Crystal record: VMnO3 (R32)

This crystal was modelled from VFeO3 (C2; itself made from V2O3 by substitution) by replacing Fe by Mn.

Method
PBEsol: plane-wave DFT (GPAW), gave the structure
SevenNet-l3i5: machine-learned potential, relaxed for itself

Computing times, on virtual CPUs of a shared server
Method | k-points | One run
PBEsol (GPAW) | 7×7×7 | 4.6 min on 8 CPUs
SevenNet-l3i5 | n/a | 1.2 s on 1 CPU
One run is the wall time to compute the 10-atom cell from scratch, at fixed geometry with those k-points, plus any analysis of its bands, orbitals and charges, which differs between methods.

A machine-learned potential finds that this structure, once disturbed, distorts and gains at least 7 meV per atom. PBEsol often misses the gap of magnetic compounds like this one. The formation energy's elemental references include antiferromagnetic fcc Mn. The spins were started parallel, and another order may lie lower.

Properties
Method | Formation energy (eV/atom) | Spin moment per atom (μB) | Volume per atom (Å³)
PBEsol | −1.923 | 1.20 | 10.12
SevenNet-l3i5 | n/a | n/a | 11.00

It has no band gap in PBEsol.

Stability
At 0 K, SevenNet-l3i5 finds it unstable, with imaginary vibration at the zone centre (down to 144i cm⁻¹).

Structure
The crystal is trigonal (R32). Its primitive cell in extended XYZ format, in Å:
10
Lattice="4.3971 -2.5387 0.0194 4.3971 2.5387 0.0194 -2.9514 0 4.519" pbc="T T T"
O 4.397 -2.33 0.019
O 2.921 2.199 2.279
O 1.528 -0.465 2.273
O 5.677 0.531 0.025
O 3.117 0.531 0.014
O 4.315 -0.465 2.285
V 1.452 1.269 3.14
V 4.391 1.269 1.418
Mn 2.915 -1.269 3.699
Mn 2.928 -1.269 0.859

Mn has 6 O at 2.00 to 2.15 Å; V has 6 O at 1.94 to 2.03 Å.